Computed properties of Mg2LaNbO6 (R3)

Mg2LaNbO6 was derived from Mg2ScNbO6 (R3) by replacing Sc by La.

Method
Our DFT code relaxed the cell in r2SCAN, with our DFT code's soft PAW datasets, plane waves to 500 eV, Gaussian smearing of 0.02 eV. That geometry also served for the hybrid HSE06 (our DFT code). A copy was also relaxed with PBEsol (our DFT code).

Computing times, on virtual CPUs of a shared AMD EPYC server
Method | k-points | One run
r2SCAN (our DFT code) | 7×7×7 | 76 s on 1 CPU
PBEsol (our DFT code) | 7×7×7 | 46 s on 1 CPU
r2SCAN+D3(BJ) (our DFT code) | 7×7×7 | 37 s on 1 CPU
MVS (VASP) | 7×7×7 | not given
HSE06 (our DFT code) | 4×4×4 | 59 s on 1 CPU
r2SCAN50 (our DFT code) | 4×4×4 | 2.1 min on 1 CPU
HSE06+BSE (VASP) | 5×5×5 | not given
One run is the wall time to compute the 10-atom cell from scratch, at fixed geometry with those k-points, plus any analysis of its bands, orbitals and charges, which differs between methods. The time of a method with +BSE in its name includes its semilocal bands and screening, but not the run whose gap it borrows.

Structure
{"space_group": "R3 (No. 146, hexagonal axes)", "abc_angstrom": [5.389, 5.389, 14.296], "angles": [90, 90, 120], "sites": [["O", "9b", 0.0076, 0.335, 0.2608], ["O", "9b", 0.2377, 0.3034, 0.1047], ["Mg", "3a", 0, 0, 0.9983], ["Mg", "3a", 0, 0, 0.5051], ["La", "3a", 0, 0, 0.7355], ["Nb", "3a", 0, 0, 0.2056]]}

Properties
Property | r2SCAN | HSE06 | PBEsol
Band gap (eV) | 4.09 | 5.19 | 3.63
Formation energy (eV/atom) | −3.150 | n/a | −2.945
Volume per atom (Å³) | 11.98 | n/a | 11.90
Mean static permittivity | 19.3 | n/a | 20.2
Bulk modulus (GPa) | n/a | n/a | 123
Harmonic-mean hole mass (m_e) | 1.69 | n/a | 1.63

In r2SCAN the gap is indirect; the valence edge is mainly O p; the conduction edge is mainly Nb d. r2SCAN50 typically makes a semiconductor's gap 2.2 eV too wide. The hybrid r2SCAN50 in our DFT code disagrees on the band gap, giving 8.56 eV.

Stability
At 0 K, r2SCAN finds no imaginary vibration at the zone centre.